Crystal record: Cd3PrBi2 (P-3m1)

Cd3PrBi2 was built from Li3PrBi2 (P-3m1) by replacing Li by Cd.

How was it computed?
We optimised the atoms and lattice with plane-wave PBEsol in VASP, keeping the symmetry. We then ran TASK (VASP) on the result. For comparison we relaxed it with the machine-learned potential MACE-MPA-0.

Computing times, on virtual CPUs of a shared Intel Xeon server
Method | k-points | One run
PBEsol (VASP) | 9×9×5 | 2.4 min on 6 CPUs
TASK (VASP) | 9×9×5 | 7.1 min on 8 CPUs
MACE-MPA-0 | n/a | under 1 s on 1 CPU
One run is the wall time to compute the 6-atom cell from scratch, at fixed geometry with those k-points, plus any analysis of its bands, orbitals and charges, which differs between methods.

The cell's proportions changed by 24% as it relaxed. PBEsol: Without U the 4f levels lie too near the Fermi level. TASK: Without U the 4f levels lie too near the Fermi level. TASK is a meta-GGA for band gaps, whose exchange depends strongly on the kinetic energy density, with LDA correlation. The spins were started parallel, and another order may lie lower.

Where are the atoms?
The crystal is trigonal (P-3m1). Its primitive cell in JSON:
{"lattice_angstrom": [[5.2134, 0.0, 0.0], [-2.6067, 4.515, 0.0], [0.0, 0.0, 6.6435]], "species": ["Cd", "Cd", "Cd", "Pr", "Bi", "Bi"], "fractional": [[0.0, 0.0, 0.0], [0.3333, 0.6667, 0.2433], [0.6667, 0.3333, 0.7567], [0.0, 0.0, 0.5], [0.3333, 0.6667, 0.7694], [0.6667, 0.3333, 0.2306]]}

What does the calculation predict?
Method | Formation energy (eV/atom) | Spin moment per atom (μB) | Volume per atom (Å³) | Bulk modulus (GPa)
PBEsol | −0.227 | 0.42 | 26.06 | n/a
MACE-MPA-0 | −0.259 | n/a | 28.13 | 45
TASK | n/a | 0.46 | n/a | n/a

It has no band gap in PBEsol, and the states at the Fermi level are mainly Pr f.

What is known of its stability?
At 0 K, MACE-MPA-0 finds a vibration that is very soft or unstable.